Crystal record: Cu2B2STe2Se (C2)

Cu2B2STe2Se was derived from Cu2B2SSe3 (C2) by replacing 66.7% of the Se by Te in an ordered pattern.

r2SCAN: meta-GGA DFT (our DFT code), gave the structure
HSE06: hybrid DFT (VASP), at the r2SCAN geometry
PBEsol: plane-wave DFT (our DFT code), relaxed for itself

Computing times, on virtual CPUs of a shared AMD EPYC server
Method | k-points | One run
r2SCAN (our DFT code) | 5×5×5 | 66 s on 1 CPU
PBEsol (our DFT code) | 5×5×5 | 40 s on 1 CPU
r2SCAN+D3(BJ) (our DFT code) | 5×5×5 | 92 s on 1 CPU
HSE06 (VASP) | 3×3×3 | not given
Hartree-Fock (VASP) | 3×3×3 | not given
One run is the wall time to compute the 8-atom cell from scratch, at fixed geometry with those k-points, plus any analysis of its bands, orbitals and charges, which differs between methods.

Spin-orbit coupling is left out of the properties listed below, though the crystal holds Te. The formation energy's elemental references include the S8 molecule.

Property | Method and value
Band gap (eV) | r2SCAN gives 1.14, HSE06 gives 1.75, PBEsol gives 0.78
Formation energy (eV/atom) | r2SCAN gives −0.062, PBEsol gives −0.017
Volume per atom (Å³) | r2SCAN gives 18.41, PBEsol gives 17.91
Bulk modulus (GPa) | PBEsol gives 90

In r2SCAN the gap is direct; the valence edge is mainly Te p and Cu d. Hartree-Fock typically makes a semiconductor's gap 5.9 eV too wide. Hartree-Fock in the program VASP disagrees on the band gap, giving 7.51 eV.

At 0 K, r2SCAN finds no imaginary vibration at the zone centre. Its r2SCAN energy of mixing from Cu2B2SSe3 and Cu2B2STe3 in the C2 structure is +20 meV/atom.

data_Cu2B2STe2Se
_symmetry_space_group_name_H-M 'C2'
_symmetry_Int_Tables_number 5
_cell_length_a 11.212
_cell_length_b 5.599
_cell_length_c 5.279
_cell_angle_alpha 90
_cell_angle_beta 117.3
_cell_angle_gamma 90
loop_
_atom_site_label
_atom_site_fract_x
_atom_site_fract_y
_atom_site_fract_z
B1 0.1125 0.4763 0.3747
S1 0 0.2966 0.5
Cu1 0.3976 0.4999 0.1668
Se1 0 0.6767 0
Te1 0.2489 0.2319 0.2775